Relaxed structures: In4Al2P3Sb3

In In4Al2P3Sb3, every P atom was replaced by N or As. Each began in the structure of In4Al2P3Sb3, and the atoms and the lattice relaxed within its symmetry.

In4Al2N3Sb3 (Cm), relaxed in r2SCAN (VASP):
{"group": "Cm", "cell": {"a": 14.666, "b": 3.289, "c": 11.292, "beta": 94.18}, "sites": [["Al", "2a", 0.0931, 0, 0.391], ["Al", "2a", 0.26, 0.5, 0.4867], ["In", "2a", 0.1219, 0, 0.6733], ["In", "2a", 0.1903, 0.5, 0.0042], ["In", "2a", 0.4474, 0, 0.2017], ["In", "2a", 0.4594, 0, 0.5627], ["N", "2a", 0.0411, 0.5, 0.3597], ["N", "2a", 0.1955, 0, 0.4941], ["N", "2a", 0.3764, 0.5, 0.5428], ["Sb", "2a", 0.2835, 0.5, 0.2351], ["Sb", "2a", 0.284, 0, 0.8313], ["Sb", "2a", 0.4976, 0, 0.9675]]}

In4Al2N3Sb3 (Cm), relaxed in PBE (VASP):
{"group": "Cm", "cell": {"a": 14.753, "b": 3.301, "c": 11.445, "beta": 94.16}, "sites": [["Al", "2a", 0.0951, 0, 0.3901], ["Al", "2a", 0.2594, 0.5, 0.4903], ["In", "2a", 0.1215, 0, 0.6779], ["In", "2a", 0.1898, 0.5, 0.0041], ["In", "2a", 0.4465, 0, 0.2012], ["In", "2a", 0.4606, 0, 0.5551], ["N", "2a", 0.0415, 0.5, 0.3591], ["N", "2a", 0.1954, 0, 0.4963], ["N", "2a", 0.3768, 0.5, 0.541], ["Sb", "2a", 0.2806, 0.5, 0.2365], ["Sb", "2a", 0.2886, 0, 0.8336], ["Sb", "2a", 0.4942, 0, 0.9648]]}

In4Al2As3Sb3 (Cm), relaxed in r2SCAN (VASP):
{"group": "Cm", "cell": {"a": 16.173, "b": 4.359, "c": 10.484, "beta": 105.94}, "sites": [["Al", "2a", 0.0562, 0, 0.6055], ["Al", "2a", 0.2743, 0.5, 0.5473], ["As", "2a", 0.0706, 0.5, 0.7353], ["As", "2a", 0.1849, 0, 0.5045], ["As", "2a", 0.4031, 0.5, 0.4513], ["In", "2a", 0.113, 0, 0.2464], ["In", "2a", 0.2164, 0.5, 0.9302], ["In", "2a", 0.3874, 0, 0.2976], ["In", "2a", 0.4554, 0, 0.8742], ["Sb", "2a", 0.0101, 0.5, 0.1551], ["Sb", "2a", 0.2316, 0, 0.0987], ["Sb", "2a", 0.347, 0.5, 0.8038]]}

In4Al2As3Sb3 (Cm), relaxed in PBE (VASP):
{"group": "Cm", "cell": {"a": 16.351, "b": 4.409, "c": 10.597, "beta": 105.88}, "sites": [["Al", "2a", 0.0562, 0, 0.6055], ["Al", "2a", 0.2744, 0.5, 0.5477], ["As", "2a", 0.0707, 0.5, 0.7351], ["As", "2a", 0.185, 0, 0.5048], ["As", "2a", 0.4033, 0.5, 0.4515], ["In", "2a", 0.113, 0, 0.2466], ["In", "2a", 0.216, 0.5, 0.9308], ["In", "2a", 0.3879, 0, 0.2976], ["In", "2a", 0.4548, 0, 0.8731], ["Sb", "2a", 0.0103, 0.5, 0.1544], ["Sb", "2a", 0.2319, 0, 0.0993], ["Sb", "2a", 0.3466, 0.5, 0.8037]]}

In4Al2As3Sb3 (Cm), held on the lattice of In4Al2P3Sb3, relaxed in r2SCAN (VASP):
{"group": "Cm", "cell": {"a": 15.849, "b": 4.281, "c": 10.335, "beta": 106.0}, "sites": [["Al", "2a", 0.0564, 0, 0.6049], ["Al", "2a", 0.2743, 0.5, 0.5467], ["As", "2a", 0.0714, 0.5, 0.7334], ["As", "2a", 0.1857, 0, 0.5065], ["As", "2a", 0.4031, 0.5, 0.4515], ["In", "2a", 0.1123, 0, 0.249], ["In", "2a", 0.217, 0.5, 0.9301], ["In", "2a", 0.3862, 0, 0.2974], ["In", "2a", 0.4574, 0, 0.8741], ["Sb", "2a", 0.0086, 0.5, 0.1542], ["Sb", "2a", 0.2298, 0, 0.0984], ["Sb", "2a", 0.3478, 0.5, 0.8036]]}

In4Al2As3Sb3 (Cm), held on the lattice of In4Al2P3Sb3, relaxed in PBE (VASP):
{"group": "Cm", "cell": {"a": 15.985, "b": 4.32, "c": 10.435, "beta": 105.94}, "sites": [["Al", "2a", 0.0562, 0, 0.6048], ["Al", "2a", 0.2744, 0.5, 0.547], ["As", "2a", 0.0719, 0.5, 0.7331], ["As", "2a", 0.1858, 0, 0.5071], ["As", "2a", 0.4032, 0.5, 0.4515], ["In", "2a", 0.112, 0, 0.2497], ["In", "2a", 0.2172, 0.5, 0.9306], ["In", "2a", 0.3861, 0, 0.2971], ["In", "2a", 0.4574, 0, 0.8734], ["Sb", "2a", 0.0086, 0.5, 0.1535], ["Sb", "2a", 0.2295, 0, 0.0988], ["Sb", "2a", 0.3477, 0.5, 0.8034]]}
